Relaxed structures: CdTe

In CdTe, a fraction x of the Cd atoms was replaced by Mg. Every composition used one cell of 8 atoms with 4 of these sites, and the atoms and the lattice relaxed.

MgCd3Te4 (P-43m), relaxed in PBEsol (VASP):
{"group": "P-43m", "cell": {"a": 6.479}, "sites": [["Cd", "3c", 0, 0.5, 0.5], ["Mg", "1a", 0, 0, 0], ["Te", "4e", 0.2483, 0.2483, 0.2483]]}

Mg3CdTe4 (P-43m), relaxed in PBEsol (VASP):
{"group": "P-43m", "cell": {"a": 6.453}, "sites": [["Cd", "1b", 0.5, 0.5, 0.5], ["Mg", "3d", 0, 0, 0.5], ["Te", "4e", 0.248, 0.248, 0.752]]}
